Relaxed structures: HfTiZnGa

Films of HfTiZnGa with (100) faces were cut to different thicknesses. Each has the bulk's composition, and bare surfaces. The in-plane lattice was held at the bulk's, and all atoms relaxed.

HfTiZnGa (I-4m2), relaxed in PBEsol:
{"group": "I-4m2", "cell": {"a": 4.102, "c": 7.714}, "sites": [["Ga", "2c", 0, 0.5, 0.25], ["Hf", "2a", 0, 0, 0], ["Ti", "2b", 0, 0, 0.5], ["Zn", "2d", 0, 0.5, 0.75]]}

HfTiZnGa (I-4m2), relaxed in r2SCAN+SOC:
{"group": "I-4m2", "cell": {"a": 4.14, "c": 7.738}, "sites": [["Ga", "2c", 0, 0.5, 0.25], ["Hf", "2a", 0, 0, 0], ["Ti", "2b", 0, 0, 0.5], ["Zn", "2d", 0, 0.5, 0.75]]}

The (100) surface of HfTiZnGa (I-4m2), 4.1 Å film, relaxed in r2SCAN:
8
Lattice="7.7369 0 0 0 4.1429 0 0 0 15.052" pbc="T T F"
Hf 3.796 2.071 6.442
Ga 1.89 0 6.548
Zn 5.833 0 6.586
Ti 0.086 2.071 6.568
Ti 3.955 0 8.484
Zn 1.964 2.071 8.466
Ga 5.758 2.071 8.504
Hf 7.665 0 8.61

The (100) surface of HfTiZnGa (I-4m2), 4.1 Å film, relaxed in PBEsol:
8
Lattice="7.7143 0 0 0 4.1023 0 0 0 15.052" pbc="T T F"
Hf 3.805 2.051 6.452
Ga 1.886 0 6.555
Zn 5.818 0 6.6
Ti 0.062 2.051 6.583
Ti 3.919 0 8.469
Zn 1.961 2.051 8.452
Ga 5.743 2.051 8.497
Hf 7.663 0 8.6

The (100) surface of HfTiZnGa (I-4m2), 4.1 Å film, relaxed in r2SCAN+SOC:
8
Lattice="7.7379 0 0 0 4.1404 0 0 0 15.052" pbc="T T F"
Hf 3.798 2.07 6.445
Ga 1.891 0 6.548
Zn 5.832 0 6.585
Ti 0.086 2.07 6.563
Ti 3.955 0 8.489
Zn 1.963 2.07 8.467
Ga 5.76 2.07 8.504
Hf 7.667 0 8.607

The (100) surface of HfTiZnGa (I-4m2), 6.2 Å film, relaxed in r2SCAN:
12
Lattice="7.7369 0 0 0 4.1429 0 0 0 17.1039" pbc="T T F"
Ga 1.904 0 6.405
Ti 0.069 2.071 6.503
Hf 3.813 2.071 6.461
Zn 5.808 0 6.571
Hf 0.044 0 8.552
Ti 3.838 0 8.552
Zn 1.953 2.071 8.552
Ga 5.796 2.071 8.552
Zn 5.808 0 10.533
Ti 0.069 2.071 10.601
Hf 3.813 2.071 10.643
Ga 1.904 0 10.699

The (100) surface of HfTiZnGa (I-4m2), 6.2 Å film, relaxed in PBEsol:
12
Lattice="7.7143 0 0 0 4.1023 0 0 0 17.1039" pbc="T T F"
Ga 1.902 0 6.441
Ti 0.048 2.051 6.538
Hf 3.82 2.051 6.489
Zn 5.792 0 6.577
Hf 0.034 0 8.552
Ti 3.832 0 8.552
Zn 1.945 2.051 8.552
Ga 5.779 2.051 8.552
Zn 5.792 0 10.527
Ti 0.048 2.051 10.566
Hf 3.82 2.051 10.615
Ga 1.902 0 10.663

The (100) surface of HfTiZnGa (I-4m2), 6.2 Å film, relaxed in r2SCAN+SOC:
12
Lattice="7.7379 0 0 0 4.1404 0 0 0 17.1039" pbc="T T F"
Ga 1.904 0 6.407
Ti 0.069 2.07 6.504
Hf 3.814 2.07 6.463
Zn 5.808 0 6.573
Hf 0.045 0 8.552
Ti 3.838 0 8.552
Zn 1.952 2.07 8.552
Ga 5.797 2.07 8.552
Zn 5.808 0 10.531
Ti 0.069 2.07 10.6
Hf 3.814 2.07 10.641
Ga 1.904 0 10.697

The (100) surface of HfTiZnGa (I-4m2), 8.2 Å film, relaxed in r2SCAN:
16
Lattice="7.7369 0 0 0 4.1429 0 0 0 19.1559" pbc="T T F"
Ga 1.895 0 6.434
Zn 5.817 0 6.545
Ti 0.06 2.071 6.522
Hf 3.81 2.071 6.45
Ti 3.861 0 8.543
Zn 1.941 2.071 8.516
Ga 5.805 2.071 8.474
Hf 0.021 0 8.584
Zn 5.81 0 10.64
Hf 3.889 2.071 10.572
Ti 7.73 2.071 10.613
Ga 1.937 0 10.682
Ti 3.929 0 12.634
Zn 1.948 2.071 12.611
Hf 7.679 0 12.706
Ga 5.763 2.071 12.722

The (100) surface of HfTiZnGa (I-4m2), 8.2 Å film, relaxed in PBEsol:
16
Lattice="7.7143 0 0 0 4.1023 0 0 0 19.1559" pbc="T T F"
Ga 1.893 0 6.478
Hf 3.819 2.051 6.485
Zn 5.802 0 6.563
Ti 0.04 2.051 6.559
Zn 1.935 2.051 8.519
Ga 5.786 2.051 8.494
Hf 0.013 0 8.589
Ti 3.855 0 8.556
Zn 5.792 0 10.637
Hf 3.87 2.051 10.567
Ti 7.712 2.051 10.6
Ga 1.928 0 10.662
Ti 3.897 0 12.597
Zn 1.945 2.051 12.593
Hf 7.676 0 12.671
Ga 5.751 2.051 12.677

The (100) surface of HfTiZnGa (I-4m2), 8.2 Å film, relaxed in r2SCAN+SOC:
16
Lattice="7.7379 0 0 0 4.1404 0 0 0 19.1559" pbc="T T F"
Ga 1.896 0 6.436
Zn 5.817 0 6.547
Ti 0.061 2.07 6.524
Hf 3.811 2.07 6.453
Ti 3.86 0 8.545
Zn 1.941 2.07 8.518
Ga 5.806 2.07 8.475
Hf 0.021 0 8.584
Zn 5.81 0 10.638
Hf 3.89 2.07 10.572
Ti 7.729 2.07 10.611
Ga 1.937 0 10.68
Ti 3.929 0 12.632
Zn 1.948 2.07 12.609
Hf 7.68 0 12.703
Ga 5.765 2.07 12.72
